Relaxed structures: Rh2NiAl4

One point defect at a time was put into Rh2NiAl4: Ni vacancy; Ni interstitial. The perfect cell has 28 atoms. Its lattice was held, and the atoms relaxed.

Rh2NiAl4 (R-3m), relaxed in r2SCAN+rVV10:
{"group": "R-3m", "cell": {"a": 4.132, "c": 19.975}, "sites": [["Al", "6c", 0, 0, 0.1294], ["Al", "6c", 0, 0, 0.3822], ["Ni", "3a", 0, 0, 0], ["Rh", "6c", 0, 0, 0.2556]]}

A neutral Ni vacancy in Rh2NiAl4 (R-3m), 28-atom cell, relaxed in r2SCAN:
{"group": "R-3m", "cell": {"a": 8.279, "c": 20.026}, "sites": [["Al", "6c", 0, 0, 0.1271], ["Al", "6c", 0, 0, 0.3785], ["Al", "18h", 0.0057, 0.5029, 0.6186], ["Al", "18h", 0.0079, 0.5039, 0.8709], ["Ni", "9e", 0, 0.5, 0], ["Rh", "6c", 0, 0, 0.2551], ["Rh", "18h", 0.0073, 0.5036, 0.2543]]}

A neutral Ni vacancy in Rh2NiAl4 (R-3m), 28-atom cell, relaxed in PBEsol:
{"group": "R-3m", "cell": {"a": 8.269, "c": 19.981}, "sites": [["Al", "6c", 0, 0, 0.1271], ["Al", "6c", 0, 0, 0.3788], ["Al", "18h", 0.0059, 0.503, 0.6186], ["Al", "18h", 0.0074, 0.5037, 0.8709], ["Ni", "9e", 0, 0.5, 0], ["Rh", "6c", 0, 0, 0.2551], ["Rh", "18h", 0.0072, 0.5036, 0.2543]]}

A neutral Ni vacancy in Rh2NiAl4 (R-3m), 28-atom cell, relaxed in r2SCAN+rVV10:
{"group": "R-3m", "cell": {"a": 8.264, "c": 19.975}, "sites": [["Al", "6c", 0, 0, 0.1271], ["Al", "6c", 0, 0, 0.3787], ["Al", "18h", 0.0058, 0.5029, 0.6185], ["Al", "18h", 0.0078, 0.5039, 0.8708], ["Ni", "9e", 0, 0.5, 0], ["Rh", "6c", 0, 0, 0.2552], ["Rh", "18h", 0.0073, 0.5036, 0.2543]]}

A neutral Ni interstitial in Rh2NiAl4 (R-3m), 28-atom cell, relaxed in r2SCAN:
29
Lattice="-4.1393 2.3898 -6.6752 4.1393 2.3898 -6.6752 0 -4.7796 -6.6752" pbc="T T T"
Al -0.137 0.079 -17.378
Rh 1.984 -1.146 -16.616
Ni -0.016 0.009 -14.895
Al -2.101 -1.109 -14.239
Al -0.09 2.374 -14.239
Al 1.973 -1.139 -14.134
Ni -0.075 -2.32 -13.31
Ni 4.068 -2.349 -13.288
Ni 1.971 1.225 -13.31
Al -0.088 0.051 -12.402
Rh -2.139 -1.183 -11.695
Rh 2.004 -1.157 -11.695
Rh -0.045 2.444 -11.695
Al -0.006 -2.299 -10.72
Al -2.14 1.235 -10.737
Al 1.989 1.155 -10.72
Al -2.144 -1.086 -9.166
Al -0.131 2.399 -9.166
Al 2.023 -1.168 -9.149
Rh -0.09 -2.37 -8.197
Rh -2.146 1.239 -8.201
Rh 2.008 1.263 -8.197
Al -0.054 0.031 -7.566
Ni 1.991 -1.15 -6.606
Al -2.152 1.242 -5.773
Al -0.053 -2.335 -5.66
Al 1.996 1.213 -5.66
Rh -0.116 0.067 -5.026
Al -0.006 0.003 -2.501

A neutral Ni interstitial in Rh2NiAl4 (R-3m), 28-atom cell, relaxed in PBEsol:
29
Lattice="-4.1344 2.387 -6.6602 4.1344 2.387 -6.6602 0 -4.7739 -6.6602" pbc="T T T"
Al -0.137 0.079 -17.337
Rh 1.983 -1.145 -16.58
Ni -0.014 0.008 -14.864
Al -2.098 -1.106 -14.211
Al -0.091 2.37 -14.211
Al 1.97 -1.137 -14.102
Ni -0.076 -2.319 -13.279
Ni 4.063 -2.346 -13.259
Ni 1.97 1.225 -13.279
Al -0.09 0.052 -12.371
Rh -2.136 -1.185 -11.669
Rh 2.001 -1.155 -11.67
Rh -0.042 2.442 -11.669
Al -0.005 -2.296 -10.694
Al -2.136 1.233 -10.715
Al 1.986 1.152 -10.694
Al 2.019 -1.165 -9.127
Al -2.14 -1.084 -9.147
Al -0.131 2.395 -9.147
Rh -0.092 -2.37 -8.178
Rh -2.144 1.238 -8.182
Rh 2.006 1.265 -8.178
Al -0.052 0.03 -7.552
Ni 1.985 -1.146 -6.59
Al -2.149 1.241 -5.761
Al -0.052 -2.332 -5.643
Al 1.994 1.211 -5.643
Rh -0.118 0.068 -5.014
Al -0.005 0.003 -2.496

A neutral Ni interstitial in Rh2NiAl4 (R-3m), 28-atom cell, relaxed in r2SCAN+rVV10:
29
Lattice="-4.1318 2.3855 -6.6585 4.1318 2.3855 -6.6585 0 -4.771 -6.6585" pbc="T T T"
Al -0.137 0.079 -17.332
Rh 1.981 -1.144 -16.575
Ni -0.015 0.009 -14.856
Al -2.097 -1.107 -14.207
Al -0.09 2.369 -14.207
Al 1.969 -1.137 -14.098
Ni -0.075 -2.316 -13.277
Ni 4.06 -2.344 -13.255
Ni 1.968 1.223 -13.277
Al -0.088 0.051 -12.369
Rh -2.135 -1.182 -11.667
Rh 2 -1.155 -11.666
Rh -0.044 2.44 -11.667
Al -0.005 -2.294 -10.692
Al -2.135 1.233 -10.71
Al 1.984 1.151 -10.692
Al 2.019 -1.166 -9.126
Al -2.141 -1.083 -9.144
Al -0.132 2.396 -9.144
Rh -0.09 -2.367 -8.175
Rh -2.143 1.237 -8.18
Rh 2.004 1.261 -8.175
Al -0.054 0.031 -7.551
Ni 1.987 -1.147 -6.59
Al -2.148 1.24 -5.759
Al -0.053 -2.331 -5.642
Al 1.992 1.211 -5.642
Rh -0.117 0.067 -5.015
Al -0.005 0.003 -2.496
